Relaxed structures: Zn5Se2Te3

One point defect at a time was put into Zn5Se2Te3: Zn vacancy (next to 3 Se and 1 Te); Te-on-Se antisite; Li interstitial. The perfect cell has 30 atoms. Its lattice was held, and the atoms relaxed.

A neutral Zn vacancy (next to 3 Se and 1 Te) in Zn5Se2Te3 (Imm2), 30-atom cell, relaxed in r2SCAN:
29
Lattice="-4.2037 0 -5.9113 -8.4074 0 5.9113 2.1019 10.5152 2.9557" pbc="T T T"
Te -4.205 0.002 -4.446
Zn -4.185 2.283 -3.09
Zn -4.185 6.183 -2.789
Te -6.293 2.219 -1.482
Te -2.103 2.235 -1.483
Se -2.126 6.254 -1.509
Se -6.305 6.243 -1.446
Zn -6.304 0.004 -0.08
Zn -2.127 8.22 -0.135
Zn -6.356 8.263 -0.031
Zn -2.124 4.421 0.084
Zn -6.361 4.337 0.16
Se -8.403 4.325 1.497
Se -4.216 4.289 1.498
Se 0 4.311 1.452
Te -4.211 8.296 1.502
Te -0.009 8.288 1.454
Te -8.398 8.149 1.6
Zn -8.415 2.304 2.796
Zn -8.404 10.441 2.796
Zn 0.008 10.506 2.834
Zn -4.206 2.257 2.869
Zn -4.22 6.174 3.154
Te -6.325 2.202 4.436
Se -6.285 6.255 4.433
Te -6.316 10.493 4.447
Te -2.101 10.507 4.445
Zn -6.221 8.212 5.845
Zn -6.224 4.393 6.015

A neutral Zn vacancy (next to 3 Se and 1 Te) in Zn5Se2Te3 (Imm2), 30-atom cell, relaxed in PBEsol:
29
Lattice="-4.1741 0 -5.8699 -8.3482 0 5.8699 2.0871 10.4397 2.9349" pbc="T T T"
Te -4.173 0.002 -4.415
Zn -4.158 2.268 -3.071
Zn -4.154 6.143 -2.771
Te -6.25 2.207 -1.469
Te -2.088 2.221 -1.473
Se -2.078 6.211 -1.531
Se -6.26 6.201 -1.437
Zn -6.263 0.003 -0.079
Zn -2.114 8.157 -0.14
Zn -6.328 8.206 -0.02
Zn -2.109 4.396 0.076
Zn -6.323 4.307 0.16
Se 0.002 4.285 1.434
Te -0.007 8.229 1.438
Se -8.346 4.337 1.512
Se -4.186 4.265 1.481
Te -4.181 8.234 1.488
Te -8.339 8.034 1.628
Zn -4.178 2.243 2.847
Zn -8.354 2.295 2.771
Zn -8.341 10.344 2.774
Zn 0.004 10.429 2.817
Zn -4.193 6.133 3.133
Te -6.282 2.179 4.411
Se -6.266 6.214 4.381
Te -6.272 10.418 4.424
Te -2.088 10.429 4.42
Zn -6.159 8.15 5.812
Zn -6.174 4.361 5.968

A neutral Te-on-Se antisite in Zn5Se2Te3 (Imm2), 30-atom cell, relaxed in r2SCAN:
30
Lattice="-4.2037 0 -5.9113 -8.4074 0 5.9113 2.1019 10.5152 2.9557" pbc="T T T"
Zn -4.193 2.226 -3.06
Zn -4.193 6.2 -2.858
Te -6.286 2.208 -1.501
Te -2.125 2.206 -1.452
Se -6.285 6.257 -1.5
Te -2.099 10.508 -1.489
Se -2.124 6.256 -1.448
Zn -10.5 0.011 -0.069
Zn -6.3 0.009 -0.075
Zn -6.305 8.267 -0.076
Zn -2.113 8.287 -0.066
Zn -6.198 4.34 0.044
Zn -2.099 4.338 0.115
Te -8.41 4.268 1.479
Se -4.174 4.281 1.487
Se -0.026 4.281 1.485
Te -8.404 8.327 1.484
Te -4.209 8.302 1.489
Te 0.003 8.304 1.474
Zn -8.422 2.107 2.936
Zn -4.202 2.241 2.871
Zn -0.013 10.507 2.895
Zn -4.199 6.186 3.066
Zn -8.424 6.285 3.138
Te -6.303 2.201 4.433
Se -6.305 6.262 4.432
Te -6.301 10.466 4.426
Te -2.108 10.509 4.443
Zn -6.294 8.261 5.844
Zn -6.417 4.341 5.957

A neutral Te-on-Se antisite in Zn5Se2Te3 (Imm2), 30-atom cell, relaxed in PBEsol:
30
Lattice="-4.1741 0 -5.8699 -8.3482 0 5.8699 2.0871 10.4397 2.9349" pbc="T T T"
Zn -4.163 2.209 -3.041
Zn -4.163 6.157 -2.838
Te -6.242 2.194 -1.491
Se -6.241 6.212 -1.491
Te -2.084 10.432 -1.481
Te -2.111 2.192 -1.441
Se -2.109 6.212 -1.439
Zn -10.426 0.01 -0.071
Zn -6.255 0.012 -0.074
Zn -6.26 8.207 -0.075
Zn -2.099 8.229 -0.066
Zn -6.153 4.311 0.045
Zn -2.084 4.307 0.115
Te -8.351 4.236 1.467
Se -4.145 4.251 1.476
Se -0.026 4.251 1.475
Te -4.179 8.243 1.481
Te 0.003 8.246 1.462
Te -8.344 8.264 1.474
Zn -8.363 2.089 2.916
Zn -4.172 2.226 2.851
Zn -0.015 10.432 2.874
Zn -4.17 6.141 3.047
Zn -8.366 6.237 3.118
Te -6.258 2.187 4.402
Se -6.26 6.215 4.398
Te -6.257 10.389 4.394
Te -2.094 10.434 4.416
Zn -6.249 8.2 5.802
Zn -6.373 4.31 5.917

A neutral Li interstitial in Zn5Se2Te3 (Imm2), 30-atom cell, relaxed in r2SCAN:
31
Lattice="-4.2037 0 -5.9113 -8.4074 0 5.9113 2.1019 10.5152 2.9557" pbc="T T T"
Te -4.144 0 -4.42
Zn -4.196 2.357 -3.104
Zn -4.232 6.181 -2.824
Li -4.215 0 -1.568
Te -6.301 2.206 -1.488
Te -2.113 2.209 -1.463
Se -6.31 6.214 -1.466
Se -2.104 6.176 -1.516
Zn -10.472 0 -0.131
Zn -2.094 8.158 -0.148
Zn -6.31 8.254 -0.111
Zn -6.419 0 -0.019
Zn -2.023 0 -0.001
Zn -6.298 4.329 0.134
Zn -2.13 4.334 0.131
Se -0.002 4.339 1.439
Te -8.456 0 1.523
Te -4.219 0 1.461
Se -8.402 4.276 1.478
Se -4.208 4.301 1.49
Te -8.4 8.287 1.472
Te -4.199 8.309 1.467
Te -0.011 8.307 1.492
Zn -4.208 2.261 2.845
Zn -8.407 2.265 2.877
Zn -8.385 6.169 3.064
Zn -4.196 6.187 3.089
Te -6.298 2.229 4.427
Se -6.3 6.239 4.433
Zn -6.305 8.25 5.833
Zn -6.283 4.347 6.02

A neutral Li interstitial in Zn5Se2Te3 (Imm2), 30-atom cell, relaxed in PBEsol:
31
Lattice="-4.1741 0 -5.8699 -8.3482 0 5.8699 2.0871 10.4397 2.9349" pbc="T T T"
Te -4.109 0 -4.393
Zn -4.167 2.331 -3.079
Zn -4.202 6.136 -2.804
Li -4.187 0 -1.552
Te -6.259 2.193 -1.476
Te -2.097 2.195 -1.452
Se -2.088 6.133 -1.507
Se -6.267 6.168 -1.457
Zn -10.392 0 -0.138
Zn -2.08 8.109 -0.145
Zn -6.266 8.195 -0.11
Zn -6.374 0 -0.021
Zn -2.012 0 -0.003
Zn -6.254 4.296 0.133
Zn -2.115 4.304 0.131
Se -0.001 4.306 1.428
Te -8.4 0 1.517
Te -4.192 0 1.455
Se -8.344 4.247 1.466
Se -4.18 4.272 1.478
Te -8.342 8.223 1.463
Te -4.172 8.247 1.459
Te -0.01 8.244 1.483
Zn -4.179 2.245 2.825
Zn -8.346 2.249 2.855
Zn -8.324 6.124 3.043
Zn -4.167 6.143 3.068
Te -6.255 2.216 4.398
Se -6.257 6.193 4.401
Zn -6.259 8.191 5.79
Zn -6.237 4.315 5.978
